Relaxed structures: Ti3Cu4

In Ti3Cu4, one Ti atom in 15 (10-fold site) was replaced by W, Pb or Bi. All runs used one cell of 35 atoms, in which the atoms and the lattice relaxed.

Ti3Cu4 (I4/mmm), spin-polarized, relaxed in HSE06:
{"group": "I4/mmm", "cell": {"a": 3.121, "c": 19.954}, "sites": [["Cu", "4e", 0, 0, 0.1346], ["Cu", "4e", 0, 0, 0.4293], ["Ti", "2a", 0, 0, 0], ["Ti", "4e", 0, 0, 0.2919]]}

W substituting for Ti (10-fold site) in Ti3Cu4 (I4/mmm), 1 in 15, spin-polarized, relaxed in r2SCAN:
{"group": "I4/m", "cell": {"a": 6.942, "c": 19.832}, "sites": [["Cu", "4e", 0, 0, 0.1321], ["Cu", "4e", 0, 0, 0.4309], ["Cu", "16i", 0.0987, 0.2969, 0.3655], ["Cu", "16i", 0.0995, 0.305, 0.0714], ["Ti", "4e", 0, 0, 0.2927], ["Ti", "8h", 0.1086, 0.3014, 0.5], ["Ti", "16i", 0.0995, 0.3003, 0.2072], ["W", "2a", 0, 0, 0]]}

W substituting for Ti (10-fold site) in Ti3Cu4 (I4/mmm), 1 in 15, spin-polarized, relaxed in PBEsol:
{"group": "I4/m", "cell": {"a": 6.904, "c": 19.691}, "sites": [["Cu", "4e", 0, 0, 0.1323], ["Cu", "4e", 0, 0, 0.4315], ["Cu", "16i", 0.0993, 0.3069, 0.0715], ["Cu", "16i", 0.0994, 0.2958, 0.3652], ["Ti", "4e", 0, 0, 0.2924], ["Ti", "8h", 0.1109, 0.3015, 0.5], ["Ti", "16i", 0.0993, 0.3004, 0.2073], ["W", "2a", 0, 0, 0]]}

W substituting for Ti (10-fold site) in Ti3Cu4 (I4/mmm), 1 in 15, spin-polarized, relaxed in HSE06:
{"group": "I4/m", "cell": {"a": 6.957, "c": 19.999}, "sites": [["Cu", "4e", 0, 0, 0.1326], ["Cu", "4e", 0, 0, 0.4308], ["Cu", "16i", 0.098, 0.298, 0.3653], ["Cu", "16i", 0.0999, 0.303, 0.0714], ["Ti", "4e", 0, 0, 0.292], ["Ti", "8h", 0.1069, 0.3021, 0.5], ["Ti", "16i", 0.0997, 0.3003, 0.2082], ["W", "2a", 0, 0, 0]]}

Pb substituting for Ti (10-fold site) in Ti3Cu4 (I4/mmm), 1 in 15, spin-polarized, relaxed in r2SCAN:
{"group": "I4/m", "cell": {"a": 6.973, "c": 20.04}, "sites": [["Cu", "4e", 0, 0, 0.1356], ["Cu", "4e", 0, 0, 0.4303], ["Cu", "16i", 0.1002, 0.3259, 0.0725], ["Cu", "16i", 0.1079, 0.2927, 0.3646], ["Pb", "2a", 0, 0, 0], ["Ti", "4e", 0, 0, 0.291], ["Ti", "8h", 0.1163, 0.2954, 0.5], ["Ti", "16i", 0.0996, 0.3024, 0.2075]]}

Pb substituting for Ti (10-fold site) in Ti3Cu4 (I4/mmm), 1 in 15, spin-polarized, relaxed in PBEsol:
{"group": "I4/m", "cell": {"a": 6.941, "c": 19.872}, "sites": [["Cu", "4e", 0, 0, 0.1362], ["Cu", "4e", 0, 0, 0.4302], ["Cu", "16i", 0.0999, 0.3258, 0.0727], ["Cu", "16i", 0.1082, 0.2925, 0.3641], ["Pb", "2a", 0, 0, 0], ["Ti", "4e", 0, 0, 0.2908], ["Ti", "8h", 0.1163, 0.2952, 0.5], ["Ti", "16i", 0.0995, 0.3025, 0.2077]]}

Bi substituting for Ti (10-fold site) in Ti3Cu4 (I4/mmm), 1 in 15, spin-polarized, relaxed in r2SCAN:
{"group": "I4/m", "cell": {"a": 6.972, "c": 20.116}, "sites": [["Bi", "2a", 0, 0, 0], ["Cu", "4e", 0, 0, 0.1358], ["Cu", "4e", 0, 0, 0.4302], ["Cu", "16i", 0.1006, 0.328, 0.073], ["Cu", "16i", 0.1089, 0.2923, 0.3645], ["Ti", "4e", 0, 0, 0.2908], ["Ti", "8h", 0.1173, 0.2951, 0.5], ["Ti", "16i", 0.0998, 0.303, 0.2077]]}

Bi substituting for Ti (10-fold site) in Ti3Cu4 (I4/mmm), 1 in 15, spin-polarized, relaxed in PBEsol:
{"group": "I4/m", "cell": {"a": 6.939, "c": 19.944}, "sites": [["Bi", "2a", 0, 0, 0], ["Cu", "4e", 0, 0, 0.1364], ["Cu", "4e", 0, 0, 0.4301], ["Cu", "16i", 0.1003, 0.3279, 0.0732], ["Cu", "16i", 0.1092, 0.2921, 0.364], ["Ti", "4e", 0, 0, 0.2906], ["Ti", "8h", 0.1174, 0.295, 0.5], ["Ti", "16i", 0.0996, 0.303, 0.2078]]}
